Relaxed structures: BiSbGa2Te6

Sheets with different numbers of (001) layers were taken from layered BiSbGa2Te6, stacked as in the bulk. Indices refer to the conventional cell of the ordered crystal (P1). Each sheet stands free in vacuum, and its atoms and in-plane lattice relaxed.

BiSbGa2Te6 (Pm), relaxed in PBE+D3(BJ) (VASP):
{"group": "Pm", "cell": {"a": 6.991, "b": 4.26, "c": 11.148, "beta": 104.7}, "sites": [["Bi", "1b", 0.71, 0.5, 0.8275], ["Ga", "1a", 0.1147, 0, 0.7416], ["Ga", "1b", 0.3828, 0.5, 0.2605], ["Sb", "1a", 0.787, 0, 0.1722], ["Te", "1a", 0.031, 0, 0.9624], ["Te", "1a", 0.4372, 0, 0.6655], ["Te", "1a", 0.5921, 0, 0.3752], ["Te", "1b", 0.0546, 0.5, 0.3294], ["Te", "1b", 0.4777, 0.5, 0.0439], ["Te", "1b", 0.9129, 0.5, 0.6219]]}

A sheet of BiSbGa2Te6 (Pm), 1 layer, relaxed in PBE+D3(BJ) (VASP):
10
Lattice="4.2403 0.0057 0 -0.0093 6.9284 0 0 0 21.138" pbc="T T F"
Te 2.111 6.631 6.383
Te -0.004 3.047 6.942
Ga -0.007 5.532 7.676
Bi 2.118 1.605 8.685
Te -0.009 6.617 10.104
Te 2.115 3.724 11.138
Sb -0.003 1.876 12.476
Ga 2.114 4.899 13.515
Te 2.12 0.469 14.189
Te -0.005 3.72 14.739

A sheet of BiSbGa2Te6 (Pm), 2 layers, relaxed in PBE+D3(BJ) (VASP):
20
Lattice="4.249 0.0055 0 -0.0096 6.9574 0 0 0 31.9034" pbc="T T F"
Te 2.123 6.643 6.352
Te 0.004 3.063 6.909
Ga -0.001 5.551 7.649
Bi 2.131 1.612 8.637
Te -0.001 6.661 10.069
Te 2.129 3.77 11.04
Sb 0.007 1.951 12.396
Ga 2.128 5.009 13.39
Te 2.133 0.538 14.112
Te 0.005 3.854 14.613
Te 2.125 2.326 17.297
Te -0.005 5.735 17.772
Ga 0.002 1.245 18.581
Bi 2.121 4.299 19.532
Te 0 2.421 20.977
Te 2.118 6.49 21.931
Sb -0.004 4.651 23.288
Ga 2.126 0.736 24.293
Te 2.122 3.238 24.985
Te -0.007 6.526 25.529
